Hexagonal VNbS4 from first principles

VNbS4 was modelled from FeNbS4 (P-6m2; itself made from MoS2 by substitution) by replacing Fe by V.

How was it computed?
The geometry is from rVV10 (VASP, 500 eV cutoff) under symmetry constraints. Single-point runs followed with the hybrid HSE06 (our DFT code).

Computing times, on virtual CPUs of a shared Intel Xeon (Granite Rapids) server
Method | k-points | One run
rVV10 (VASP) | 12×12×3 | not given
HSE06 (our DFT code) | 7×7×2 | 3.2 min on 4 CPUs
One run is the wall time to compute the 6-atom cell from scratch, at fixed geometry with those k-points, plus any analysis of its bands, orbitals and charges, which differs between methods.

The density of states is a broadened average over interpolated bands, and can be 20% or more from the value at the Fermi level itself. The formation energy's elemental references include the S8 molecule. The spins were started parallel, and another order may lie lower. The geometry comes from the rVV10 functional, which tends to make lattice constants too large, by up to about 3%.

Where are the atoms?
{"space_group": "P-6m2 (No. 187)", "abc_angstrom": [3.3, 3.3, 12.13], "angles": [90, 90, 120], "sites": [["S", "2i", 0.6667, 0.3333, 0.3682], ["S", "2h", 0.3333, 0.6667, 0.1215], ["V", "1e", 0.6667, 0.3333, 0], ["Nb", "1d", 0.3333, 0.6667, 0.5]]}

What is known of its stability?
At 0 K, rVV10 in our DFT code finds no imaginary vibration at the zone centre.

What does the calculation predict?
Property | rVV10 | HSE06
Formation energy (eV/atom) | −1.055 | n/a
Spin moment per atom (μB) | 0.19 | 0.33
Volume per atom (Å³) | 19.06 | n/a
Density of states at E_F (states/eV per atom) | 0.60 | n/a

It has no band gap in rVV10, and the states at the Fermi level are mainly Nb d, V d and S p. Local-orbital LDA in the program SIESTA disagrees on the density of states at E_F, giving 0.93 states/eV per atom.